Relaxed structures: LiPd2Ge

In LiPd2Ge, one Pd atom in 16 was replaced by Co or Au. All runs used one cell of 32 atoms, in which the atoms and the lattice relaxed.

Co substituting for Pd in LiPd2Ge (Fm-3m), 1 in 16, spin-polarized, relaxed in r2SCAN (VASP):
{"group": "F-43m", "cell": {"a": 12.015}, "sites": [["Co", "4a", 0, 0, 0], ["Ge", "16e", 0.1204, 0.1204, 0.1204], ["Ge", "16e", 0.1259, 0.1259, 0.6259], ["Li", "16e", 0.1236, 0.1236, 0.8764], ["Li", "16e", 0.1261, 0.1261, 0.3739], ["Pd", "4b", 0, 0, 0.5], ["Pd", "4c", 0.25, 0.25, 0.25], ["Pd", "4d", 0.25, 0.25, 0.75], ["Pd", "24f", 0, 0, 0.2522], ["Pd", "24g", 0.001, 0.25, 0.25]]}

Co substituting for Pd in LiPd2Ge (Fm-3m), 1 in 16, spin-polarized, relaxed in PBEsol (Quantum ESPRESSO):
{"group": "F-43m", "cell": {"a": 11.935}, "sites": [["Co", "4a", 0, 0, 0], ["Ge", "16e", 0.1193, 0.1193, 0.1193], ["Ge", "16e", 0.1259, 0.1259, 0.6259], ["Li", "16e", 0.1238, 0.1238, 0.8762], ["Li", "16e", 0.1259, 0.1259, 0.3741], ["Pd", "4b", 0, 0, 0.5], ["Pd", "4c", 0.25, 0.25, 0.25], ["Pd", "4d", 0.25, 0.25, 0.75], ["Pd", "24f", 0, 0, 0.2514], ["Pd", "24g", 0.0016, 0.25, 0.25]]}

Au substituting for Pd in LiPd2Ge (Fm-3m), 1 in 16, relaxed in r2SCAN (VASP):
{"group": "F-43m", "cell": {"a": 12.093}, "sites": [["Au", "4a", 0, 0, 0], ["Ge", "16e", 0.1252, 0.1252, 0.6252], ["Ge", "16e", 0.1274, 0.1274, 0.1274], ["Li", "16e", 0.1247, 0.1247, 0.8753], ["Li", "16e", 0.1252, 0.1252, 0.3748], ["Pd", "4b", 0, 0, 0.5], ["Pd", "4c", 0.25, 0.25, 0.25], ["Pd", "4d", 0.25, 0.25, 0.75], ["Pd", "24f", 0, 0, 0.2528], ["Pd", "24g", 0.0008, 0.25, 0.75]]}

Au substituting for Pd in LiPd2Ge (Fm-3m), 1 in 16, relaxed in PBEsol (Quantum ESPRESSO):
{"group": "F-43m", "cell": {"a": 12.019}, "sites": [["Au", "4a", 0, 0, 0], ["Ge", "16e", 0.1251, 0.1251, 0.6251], ["Ge", "16e", 0.1273, 0.1273, 0.1273], ["Li", "16e", 0.1249, 0.1249, 0.8751], ["Li", "16e", 0.1252, 0.1252, 0.3748], ["Pd", "4b", 0, 0, 0.5], ["Pd", "4c", 0.25, 0.25, 0.25], ["Pd", "4d", 0.25, 0.25, 0.75], ["Pd", "24f", 0, 0, 0.2523], ["Pd", "24g", 0.0007, 0.25, 0.75]]}
